Relaxed structures: Ca2VO3

One point defect at a time was put into Ca2VO3: O vacancy (next to 3 Ca and 3 V); Ca vacancy. The perfect cell has 48 atoms. Its lattice was held, and the atoms relaxed.

Ca2VO3 (C2/m), spin-polarized, relaxed in r2SCAN:
{"group": "C2/m", "cell": {"a": 5.649, "b": 3.295, "c": 7.862, "beta": 90.2}, "sites": [["Ca", "4i", 0.1668, 0.5, 0.6792], ["O", "2c", 0, 0, 0.5], ["O", "4i", 0.1653, 0.5, 0.1432], ["V", "2a", 0, 0, 0]]}

Ca2VO3 (C2/m), spin-polarized, relaxed in r2SCAN+D3(BJ)-ATM:
{"group": "C2/m", "cell": {"a": 5.629, "b": 3.285, "c": 7.835, "beta": 90.22}, "sites": [["Ca", "4i", 0.1668, 0.5, 0.6792], ["O", "2c", 0, 0, 0.5], ["O", "4i", 0.1653, 0.5, 0.1431], ["V", "2a", 0, 0, 0]]}

A neutral O vacancy (next to 3 Ca and 3 V) in Ca2VO3 (C2/m), 48-atom cell, spin-polarized, relaxed in r2SCAN:
47
Lattice="-6.5904 -5.6488 0.01 6.5904 -5.6488 0.01 0 5.6351 7.8517" pbc="T T T"
V 0 -11.296 0.019
V -1.653 -8.471 0.016
V 1.653 -8.471 0.016
V -3.297 -5.652 0.011
V 3.297 -5.652 0.011
O -3.303 -7.546 1.139
O 0 -7.532 1.138
O 3.303 -7.546 1.139
O -4.942 -4.718 1.136
O -1.65 -4.716 1.143
O 1.65 -4.716 1.143
O 4.942 -4.718 1.136
O 0 -1.888 1.14
Ca 0 -9.422 2.533
Ca -1.648 -6.596 2.524
Ca 1.648 -6.596 2.524
Ca -3.292 -3.769 2.524
Ca 0 -3.771 2.53
Ca 3.292 -3.769 2.524
Ca -1.651 -0.948 2.525
Ca 1.651 -0.948 2.525
O -3.285 -5.661 3.942
O 0 -5.653 3.941
O 3.285 -5.661 3.942
O -4.949 -2.837 3.934
O -1.65 -2.829 3.94
O 1.65 -2.829 3.94
O 4.949 -2.837 3.934
O 0 -0.002 3.93
Ca -1.682 0.911 5.314
Ca 1.682 0.911 5.314
Ca 0 3.787 5.3
Ca -1.644 -4.709 5.352
Ca 1.644 -4.709 5.352
Ca -3.309 -1.902 5.353
Ca 0 -1.881 5.352
Ca 3.309 -1.902 5.353
O 0 -3.766 6.746
O -4.951 -0.942 6.739
O -1.657 -0.95 6.739
O 1.657 -0.95 6.739
O 4.951 -0.942 6.739
O -3.295 1.875 6.74
O 3.295 1.875 6.74
V 0 0.037 7.842
V -1.6 2.797 7.854
V 1.6 2.797 7.854

A neutral O vacancy (next to 3 Ca and 3 V) in Ca2VO3 (C2/m), 48-atom cell, spin-polarized, relaxed in PBEsol:
47
Lattice="-6.5403 -5.5662 0.0175 6.5403 -5.5662 0.0175 0 5.5421 7.7583" pbc="T T T"
V -1.641 -8.346 0.027
V 1.641 -8.346 0.027
V -3.27 -5.573 0.019
V 3.27 -5.573 0.019
V -1.583 -2.794 0.019
V 1.583 -2.794 0.019
O -3.271 -7.437 1.106
O 0 -7.432 1.099
O 3.271 -7.437 1.106
O -4.903 -4.657 1.093
O -1.634 -4.65 1.094
O 1.634 -4.65 1.094
O 4.903 -4.657 1.093
O 0 -1.87 1.094
Ca 0 -9.289 2.506
Ca -1.632 -6.502 2.498
Ca 1.632 -6.502 2.498
Ca -3.267 -3.717 2.491
Ca 0 -3.718 2.5
Ca 3.267 -3.717 2.491
Ca -1.64 -0.937 2.492
Ca 1.64 -0.937 2.492
O -3.26 -5.583 3.907
O 0 -5.577 3.911
O 3.26 -5.583 3.907
O -4.912 -2.802 3.893
O -1.638 -2.793 3.902
O 1.638 -2.793 3.902
O 4.912 -2.802 3.893
O 0 -0.008 3.886
Ca 0 3.716 5.244
Ca -1.632 -4.648 5.311
Ca 1.632 -4.648 5.311
Ca -3.285 -1.883 5.307
Ca 0 -1.86 5.307
Ca 3.285 -1.883 5.307
Ca -1.668 0.892 5.262
Ca 1.668 0.892 5.262
O 0 -3.716 6.715
O -4.915 -0.937 6.701
O -1.642 -0.937 6.7
O 1.642 -0.937 6.7
O 4.915 -0.937 6.701
O -3.265 1.843 6.701
O 3.265 1.843 6.701
V 0 0.037 7.768
V 0 5.54 7.756

A neutral O vacancy (next to 3 Ca and 3 V) in Ca2VO3 (C2/m), 48-atom cell, spin-polarized, relaxed in r2SCAN+D3(BJ)-ATM:
47
Lattice="-6.5698 -5.6292 0.0108 6.5698 -5.6292 0.0108 0 5.6144 7.8243" pbc="T T T"
V -1.648 -8.442 0.017
V 1.648 -8.442 0.017
V -3.286 -5.633 0.012
V 3.286 -5.633 0.012
V 0 0.001 0
O -3.294 -7.521 1.135
O 0 -7.505 1.133
O 3.294 -7.521 1.135
O -4.926 -4.702 1.132
O -1.645 -4.7 1.138
O 1.645 -4.7 1.138
O 4.926 -4.702 1.132
O 0 -1.882 1.136
Ca 0 -9.389 2.525
Ca -1.642 -6.574 2.516
Ca 1.642 -6.574 2.516
Ca -3.282 -3.757 2.516
Ca 0 -3.758 2.523
Ca 3.282 -3.757 2.516
Ca -1.646 -0.945 2.517
Ca 1.646 -0.945 2.517
O -3.275 -5.642 3.93
O 0 -5.635 3.929
O 3.275 -5.642 3.93
O -4.933 -2.828 3.921
O -1.645 -2.82 3.927
O 1.645 -2.82 3.927
O 4.933 -2.828 3.921
O 0 -0.002 3.917
Ca -1.639 -4.694 5.335
Ca 1.639 -4.694 5.335
Ca -3.298 -1.896 5.335
Ca 0 -1.876 5.335
Ca 3.298 -1.896 5.335
Ca -1.675 0.908 5.297
Ca 1.675 0.908 5.297
Ca 0 3.77 5.284
O 0 -3.754 6.725
O -4.935 -0.941 6.718
O -1.652 -0.947 6.717
O 1.652 -0.947 6.717
O 4.935 -0.941 6.718
O -3.284 1.868 6.717
O 3.284 1.868 6.717
V 0 0.041 7.814
V -1.593 2.784 7.825
V 1.593 2.784 7.825

A neutral Ca vacancy in Ca2VO3 (C2/m), 48-atom cell, spin-polarized, relaxed in r2SCAN:
47
Lattice="-6.5904 -5.6488 0.01 6.5904 -5.6488 0.01 0 5.6351 7.8517" pbc="T T T"
V 0 -11.277 0.04
V -1.677 -2.816 0.005
V 1.677 -2.816 0.005
V -1.579 -8.512 0.054
V 1.579 -8.512 0.054
O 0 -7.478 1.044
O -4.853 -4.747 1.03
O 4.853 -4.747 1.03
O -3.24 -7.543 1.12
O 3.24 -7.543 1.12
O -1.641 -4.721 1.128
O 1.641 -4.721 1.128
O 0 -1.879 1.111
Ca 0 -3.761 2.538
Ca -1.601 -0.863 2.536
Ca 1.601 -0.863 2.536
Ca -1.61 -6.677 2.574
Ca 1.61 -6.677 2.574
Ca -3.371 -3.756 2.559
Ca 3.371 -3.756 2.559
O 0 -5.659 3.944
O -3.31 -5.643 3.932
O 3.31 -5.643 3.932
O -1.64 -2.848 3.923
O 1.64 -2.848 3.923
O 0 -0.129 4.024
O -4.826 -2.754 4.056
O 4.826 -2.754 4.056
Ca -1.667 -4.74 5.318
Ca 1.667 -4.74 5.318
Ca -3.245 -1.88 5.344
Ca 0 -1.924 5.32
Ca 3.245 -1.88 5.344
Ca -1.604 0.967 5.25
Ca 1.604 0.967 5.25
Ca 0 3.724 5.282
O 0 -3.794 6.757
O -4.906 -0.947 6.754
O -1.6 -0.941 6.759
O 1.6 -0.941 6.759
O 4.906 -0.947 6.754
O -3.319 1.87 6.751
O 0 1.889 6.75
O 3.319 1.87 6.751
V 0 0.002 7.847
V -3.251 -0.011 7.857
V 3.251 -0.011 7.857

A neutral Ca vacancy in Ca2VO3 (C2/m), 48-atom cell, spin-polarized, relaxed in PBEsol:
47
Lattice="-6.5403 -5.5662 0.0175 6.5403 -5.5662 0.0175 0 5.5421 7.7583" pbc="T T T"
V -1.584 -8.382 0.049
V 1.584 -8.382 0.049
V -1.655 -2.778 0.01
V 1.655 -2.778 0.01
V 0 -11.097 0.054
O 0 -7.383 1.019
O -4.849 -4.682 1.008
O 4.849 -4.682 1.008
O -3.244 -7.427 1.093
O 3.244 -7.427 1.093
O -1.639 -4.651 1.101
O 1.639 -4.651 1.101
O 0 -1.843 1.071
Ca -1.601 -6.581 2.535
Ca 1.601 -6.581 2.535
Ca -3.343 -3.704 2.523
Ca 0 -3.71 2.507
Ca 3.343 -3.704 2.523
Ca -1.586 -0.858 2.514
Ca 1.586 -0.858 2.514
O -3.285 -5.568 3.895
O 0 -5.582 3.901
O 3.285 -5.568 3.895
O -1.629 -2.81 3.885
O 1.629 -2.81 3.885
O -4.79 -2.722 4.007
O 4.79 -2.722 4.007
O 0 -0.13 3.985
Ca -1.595 0.941 5.206
Ca 1.595 0.941 5.206
Ca 0 3.66 5.212
Ca -1.654 -4.678 5.27
Ca 1.654 -4.678 5.27
Ca -3.225 -1.862 5.301
Ca 0 -1.905 5.291
Ca 3.225 -1.862 5.301
O 0 -3.763 6.707
O -4.893 -0.946 6.705
O -1.6 -0.921 6.716
O 1.6 -0.921 6.716
O 4.893 -0.946 6.705
O -3.276 1.824 6.702
O 3.276 1.824 6.702
O 0 1.861 6.701
V -3.248 -0.025 7.772
V 0 -0.002 7.767
V 3.248 -0.025 7.772

A neutral Ca vacancy in Ca2VO3 (C2/m), 48-atom cell, spin-polarized, relaxed in r2SCAN+D3(BJ)-ATM:
47
Lattice="-6.5698 -5.6292 0.0108 6.5698 -5.6292 0.0108 0 5.6144 7.8243" pbc="T T T"
V 0 -11.24 0.042
V -1.673 -2.807 0.005
V 1.673 -2.807 0.005
V -1.571 -8.483 0.055
V 1.571 -8.483 0.055
O 0 -7.457 1.045
O -4.845 -4.727 1.03
O 4.845 -4.727 1.03
O -3.227 -7.517 1.117
O 3.227 -7.517 1.117
O -1.636 -4.706 1.126
O 1.636 -4.706 1.126
O 0 -1.874 1.107
Ca -3.362 -3.743 2.549
Ca 0 -3.748 2.528
Ca 3.362 -3.743 2.549
Ca -1.596 -0.86 2.525
Ca 1.596 -0.86 2.525
Ca -1.604 -6.654 2.567
Ca 1.604 -6.654 2.567
O -3.299 -5.625 3.919
O 0 -5.639 3.932
O 3.299 -5.625 3.919
O -1.636 -2.838 3.908
O 1.636 -2.838 3.908
O -4.813 -2.747 4.041
O 4.813 -2.747 4.041
O 0 -0.126 4.008
Ca -1.6 0.963 5.234
Ca 1.6 0.963 5.234
Ca -1.661 -4.724 5.301
Ca 1.661 -4.724 5.301
Ca -3.235 -1.874 5.328
Ca 0 -1.918 5.3
Ca 3.235 -1.874 5.328
Ca 0 3.709 5.265
O 0 -3.781 6.732
O -4.892 -0.945 6.731
O -1.593 -0.94 6.737
O 1.593 -0.94 6.737
O 4.892 -0.945 6.731
O -3.312 1.863 6.729
O 0 1.88 6.729
O 3.312 1.863 6.729
V -3.241 -0.012 7.831
V 0 0.002 7.822
V 3.241 -0.012 7.831
